Monoclinic In2SnCl4 from first principles

This crystal was modelled from In2SnI4 (C2/m) by replacing I by Cl.

PBEsol: plane-wave DFT (VASP), gave the structure
HSE06: hybrid DFT (VASP), at the PBEsol geometry
PET-OMat-S: machine-learned potential, relaxed for itself
DD-RSH-CAM: dielectric-dependent hybrid DFT (VASP), at the PBEsol geometry

Computing times, on virtual CPUs of a shared Intel Xeon server
Method | k-points | One run
PBEsol (VASP) | 6×6×4 | 2.8 min on 1 CPU
HSE06 (VASP) | 4×4×2 | 2.3 min on 16 CPUs
DD-RSH-CAM (VASP) | 4×4×2 | 2.6 min on 16 CPUs
PET-OMat-S | n/a | under 1 s on 1 CPU
One run is the wall time to compute the 7-atom cell from scratch, at fixed geometry with those k-points, plus any analysis of its bands, orbitals and charges, which differs between methods. One run of DD-RSH-CAM (VASP) leaves out the run for its permittivity.

A machine-learned potential finds that this structure, once disturbed, distorts and gains at least 15 meV per atom. DD-RSH-CAM is a range-separated dielectric-dependent hybrid on PBE, with full exact exchange at short range and a share 1/ε∞ at long range. Its range is here the published mean, and isn't fitted. By the cell's electronic permittivity in PBEsol, 1/ε∞ is 21.6%.

The crystal is monoclinic, C2/m (No. 12), with a = 15.688 Å, b = 4.083 Å, c = 8.421 Å, β = 121.1°. Its sites are In 4i (0.2936, 0, 0.310); Sn 2a (0, 0, 0); Cl 4i (0.1293, 0, 0.387), 4i (0.6274, 0, 0.006). In has 6 Cl at 2.96 to 3.47 Å; Sn has 6 Cl at 2.81 to 2.84 Å.

Property | Method and value
Band gap (eV) | PBEsol gives 1.99, HSE06 gives 2.76, DD-RSH-CAM gives 3.33
Formation energy (eV/atom) | PBEsol gives −0.862, PET-OMat-S gives −1.062
Volume per atom (Å³) | PBEsol gives 33.00, PET-OMat-S gives 35.69
Highest TO phonon at Γ (cm⁻¹) | PBEsol gives 197, PET-OMat-S gives 187

In PBEsol the gap is indirect; the valence edge is mainly Cl p and Sn s; the conduction edge is mainly Sn p and In p. PBEsol in the program Quantum ESPRESSO has no result, as its relaxation didn't settle in 14 steps. SG4 in the program VASP has no result, as its relaxation didn't settle in 14 steps.

At 0 K, PBEsol finds almost no stiffness against one strain.